Relaxed structures from a DFT study of β-Ga2O3 (C2/m) with Ge on 8.33% of the Ga sites (3.2×10²¹ cm⁻³); periodic array of neutral dopants, site beside 4 O, at the undoped r2SCAN lattice

They can include metastable forms, forms that only their symmetry keeps from distorting, and reference structures, such as a clean host or a free molecule. Many lattices were held, and may come from another functional.

A doped cell (11 Ga, 1 Ge and 18 O atoms), relaxed in r2SCAN on the undoped crystal's lattice:
30
Lattice="-1.3886 0 5.6408 6.1282 4.5596 0.0024 -6.1282 4.5596 -0.0024" pbc="T T T"
O 2.016 3.04 0.345
O -4.104 4.559 0.343
O 2.024 6.08 0.345
Ga -2.23 1.528 1.047
Ga -2.23 4.552 1.047
Ga -2.176 7.599 1.042
O -0.275 1.574 1.397
O -0.275 4.505 1.397
O -0.282 7.599 1.375
Ge 0.745 3.04 1.682
Ga -5.416 4.562 1.666
Ga 0.713 6.077 1.669
O -2.584 3.04 2.208
O 3.573 4.56 2.198
O -2.555 6.079 2.195
O 1.166 3.04 3.438
O -4.94 4.557 3.434
O 1.189 6.082 3.436
Ga -2.102 3.04 3.982
Ga 4.033 4.56 3.979
Ga -2.095 6.079 3.976
O -1.094 1.521 4.268
O -1.094 4.558 4.268
O -1.091 7.599 4.256
Ga 0.811 1.486 4.601
Ga 0.811 4.593 4.601
Ga 0.811 7.599 4.588
O -3.429 3.04 5.299
O 2.704 4.559 5.297
O -3.424 6.08 5.294

A doped cell (11 Ga, 1 Ge and 18 O atoms), relaxed in r2SCAN on the undoped crystal's lattice:
30
Lattice="-1.3886 0 5.6408 6.1282 4.5596 0.0024 -6.1282 4.5596 -0.0024" pbc="T T T"
O -4.084 4.569 0.344
O 2.044 6.07 0.346
O 2.062 3.04 0.39
Ga -2.208 1.535 1.048
Ga -2.208 4.544 1.048
Ge -2.211 7.599 1.034
O -0.306 1.514 1.38
O -0.306 4.565 1.38
O -0.335 7.599 1.37
Ga 0.684 3.04 1.681
Ga -5.417 4.561 1.657
Ga 0.712 6.078 1.66
O -2.579 3.04 2.207
O 3.577 4.506 2.185
O -2.551 6.133 2.183
O -4.922 4.562 3.429
O 1.206 6.077 3.431
O 1.175 3.04 3.451
Ga -2.098 3.04 3.979
Ga 4.045 4.549 3.985
Ga -2.083 6.09 3.983
O -1.096 1.517 4.262
O -1.096 4.562 4.262
O -1.068 7.599 4.264
Ga 0.806 1.509 4.581
Ga 0.806 4.571 4.581
Ga 0.837 7.599 4.585
O -3.421 3.04 5.297
O 2.711 4.51 5.316
O -3.418 6.129 5.314
